Relaxed structures: NiAgCu2

In NiAgCu2, every Ni atom was replaced by Ru, Rh or Ir. Each began in the structure of NiAgCu2, and the atoms and the lattice relaxed within its symmetry.

NiAgCu2 (P4/mmm), relaxed in AM05 (SIESTA):
{"group": "P4/mmm", "cell": {"a": 3.713, "c": 3.564}, "sites": [["Ag", "1c", 0.5, 0.5, 0], ["Cu", "2e", 0, 0.5, 0.5], ["Ni", "1a", 0, 0, 0]]}

RuAgCu2 (P4/mmm), unstable to distortion according to a learned potential, relaxed in r2SCAN (our DFT code):
{"group": "P4/mmm", "cell": {"a": 4.538, "c": 2.62}, "sites": [["Ag", "1c", 0.5, 0.5, 0], ["Cu", "2e", 0, 0.5, 0.5], ["Ru", "1a", 0, 0, 0]]}

RhAgCu2 (P4/mmm), relaxed in r2SCAN (our DFT code):
{"group": "P4/mmm", "cell": {"a": 4.3, "c": 2.9}, "sites": [["Ag", "1c", 0.5, 0.5, 0], ["Cu", "2e", 0, 0.5, 0.5], ["Rh", "1a", 0, 0, 0]]}

RhAgCu2 (P4/mmm), relaxed in AM05 (SIESTA):
{"group": "P4/mmm", "cell": {"a": 4.274, "c": 2.884}, "sites": [["Ag", "1c", 0.5, 0.5, 0], ["Cu", "2e", 0, 0.5, 0.5], ["Rh", "1a", 0, 0, 0]]}

RhAgCu2 (P4/mmm), held on the lattice of NiAgCu2, relaxed in PBEsol (our DFT code):
{"group": "P4/mmm", "cell": {"a": 3.715, "c": 3.591}, "sites": [["Ag", "1c", 0.5, 0.5, 0], ["Cu", "2e", 0, 0.5, 0.5], ["Rh", "1a", 0, 0, 0]]}

RhAgCu2 (P4/mmm), held on the lattice of NiAgCu2, relaxed in r2SCAN (our DFT code):
{"group": "P4/mmm", "cell": {"a": 3.74, "c": 3.601}, "sites": [["Ag", "1c", 0.5, 0.5, 0], ["Cu", "2e", 0, 0.5, 0.5], ["Rh", "1a", 0, 0, 0]]}
